Relaxed structures: InPbSi

Hydrostatic pressure was applied to InPbSi. The atoms and the lattice relaxed at each pressure.

InPbSi (P63/mmc), unstable to distortion according to a learned potential, relaxed in r2SCAN (our DFT code):
{"group": "P6_3/mmc", "cell": {"a": 5.182, "c": 6.357}, "sites": [["In", "2a", 0, 0, 0], ["Pb", "2d", "1/3", "2/3", 0.75], ["Si", "2c", "1/3", "2/3", 0.25]]}

InPbSi (P63/mmc), unstable to distortion according to a learned potential, relaxed in PBEsol (our DFT code):
{"group": "P6_3/mmc", "cell": {"a": 5.12, "c": 6.296}, "sites": [["In", "2a", 0, 0, 0], ["Pb", "2d", "1/3", "2/3", 0.75], ["Si", "2c", "1/3", "2/3", 0.25]]}

InPbSi (P63/mmc), unstable to distortion according to a learned potential, relaxed in PBE (VASP):
{"group": "P6_3/mmc", "cell": {"a": 5.205, "c": 6.456}, "sites": [["In", "2a", 0, 0, 0], ["Pb", "2d", "1/3", "2/3", 0.75], ["Si", "2c", "1/3", "2/3", 0.25]]}

InPbSi (P63/mmc), unstable to distortion according to a learned potential, relaxed in SCAN (VASP):
{"group": "P6_3/mmc", "cell": {"a": 5.157, "c": 6.318}, "sites": [["In", "2a", 0, 0, 0], ["Pb", "2d", "1/3", "2/3", 0.75], ["Si", "2c", "1/3", "2/3", 0.25]]}

InPbSi (P63/mmc), unstable to distortion according to a learned potential, relaxed in LDA (CP2K):
{"group": "P6_3/mmc", "cell": {"a": 5.066, "c": 6.222}, "sites": [["In", "2a", 0, 0, 0], ["Pb", "2d", "1/3", "2/3", 0.75], ["Si", "2c", "1/3", "2/3", 0.25]]}

InPbSi (P63/mmc), at 0.5 GPa, relaxed in r2SCAN (our DFT code):
{"group": "P6_3/mmc", "cell": {"a": 5.167, "c": 6.331}, "sites": [["In", "2a", 0, 0, 0], ["Pb", "2d", "1/3", "2/3", 0.75], ["Si", "2c", "1/3", "2/3", 0.25]]}

InPbSi (P63/mmc), at 0.5 GPa, relaxed in PBEsol (our DFT code):
{"group": "P6_3/mmc", "cell": {"a": 5.107, "c": 6.272}, "sites": [["In", "2a", 0, 0, 0], ["Pb", "2d", "1/3", "2/3", 0.75], ["Si", "2c", "1/3", "2/3", 0.25]]}

InPbSi (P63/mmc), at 0.5 GPa, relaxed in PBE (VASP):
{"group": "P6_3/mmc", "cell": {"a": 5.19, "c": 6.424}, "sites": [["In", "2a", 0, 0, 0], ["Pb", "2d", "1/3", "2/3", 0.75], ["Si", "2c", "1/3", "2/3", 0.25]]}

InPbSi (P63/mmc), at 0.5 GPa, relaxed in SCAN (VASP):
{"group": "P6_3/mmc", "cell": {"a": 5.141, "c": 6.293}, "sites": [["In", "2a", 0, 0, 0], ["Pb", "2d", "1/3", "2/3", 0.75], ["Si", "2c", "1/3", "2/3", 0.25]]}

InPbSi (P63/mmc), at 0.5 GPa, relaxed in LDA (CP2K):
{"group": "P6_3/mmc", "cell": {"a": 5.054, "c": 6.201}, "sites": [["In", "2a", 0, 0, 0], ["Pb", "2d", "1/3", "2/3", 0.75], ["Si", "2c", "1/3", "2/3", 0.25]]}

InPbSi (P63/mmc), at 1 GPa, relaxed in r2SCAN (our DFT code):
{"group": "P6_3/mmc", "cell": {"a": 5.153, "c": 6.308}, "sites": [["In", "2a", 0, 0, 0], ["Pb", "2d", "1/3", "2/3", 0.75], ["Si", "2c", "1/3", "2/3", 0.25]]}

InPbSi (P63/mmc), at 1 GPa, relaxed in PBEsol (our DFT code):
{"group": "P6_3/mmc", "cell": {"a": 5.095, "c": 6.249}, "sites": [["In", "2a", 0, 0, 0], ["Pb", "2d", "1/3", "2/3", 0.75], ["Si", "2c", "1/3", "2/3", 0.25]]}

InPbSi (P63/mmc), at 1 GPa, relaxed in PBE (VASP):
{"group": "P6_3/mmc", "cell": {"a": 5.175, "c": 6.397}, "sites": [["In", "2a", 0, 0, 0], ["Pb", "2d", "1/3", "2/3", 0.75], ["Si", "2c", "1/3", "2/3", 0.25]]}

InPbSi (P63/mmc), at 1 GPa, relaxed in SCAN (VASP):
{"group": "P6_3/mmc", "cell": {"a": 5.126, "c": 6.271}, "sites": [["In", "2a", 0, 0, 0], ["Pb", "2d", "1/3", "2/3", 0.75], ["Si", "2c", "1/3", "2/3", 0.25]]}

InPbSi (P63/mmc), at 1 GPa, relaxed in LDA (CP2K):
{"group": "P6_3/mmc", "cell": {"a": 5.042, "c": 6.18}, "sites": [["In", "2a", 0, 0, 0], ["Pb", "2d", "1/3", "2/3", 0.75], ["Si", "2c", "1/3", "2/3", 0.25]]}

InPbSi (P63/mmc), at 1.5 GPa, relaxed in r2SCAN (our DFT code):
{"group": "P6_3/mmc", "cell": {"a": 5.14, "c": 6.286}, "sites": [["In", "2a", 0, 0, 0], ["Pb", "2d", "1/3", "2/3", 0.75], ["Si", "2c", "1/3", "2/3", 0.25]]}

InPbSi (P63/mmc), at 1.5 GPa, relaxed in PBEsol (our DFT code):
{"group": "P6_3/mmc", "cell": {"a": 5.083, "c": 6.227}, "sites": [["In", "2a", 0, 0, 0], ["Pb", "2d", "1/3", "2/3", 0.75], ["Si", "2c", "1/3", "2/3", 0.25]]}

InPbSi (P63/mmc), at 1.5 GPa, relaxed in PBE (VASP):
{"group": "P6_3/mmc", "cell": {"a": 5.161, "c": 6.37}, "sites": [["In", "2a", 0, 0, 0], ["Pb", "2d", "1/3", "2/3", 0.75], ["Si", "2c", "1/3", "2/3", 0.25]]}

InPbSi (P63/mmc), at 1.5 GPa, relaxed in SCAN (VASP):
{"group": "P6_3/mmc", "cell": {"a": 5.113, "c": 6.251}, "sites": [["In", "2a", 0, 0, 0], ["Pb", "2d", "1/3", "2/3", 0.75], ["Si", "2c", "1/3", "2/3", 0.25]]}

InPbSi (P63/mmc), at 1.5 GPa, relaxed in LDA (CP2K):
{"group": "P6_3/mmc", "cell": {"a": 5.03, "c": 6.16}, "sites": [["In", "2a", 0, 0, 0], ["Pb", "2d", "1/3", "2/3", 0.75], ["Si", "2c", "1/3", "2/3", 0.25]]}
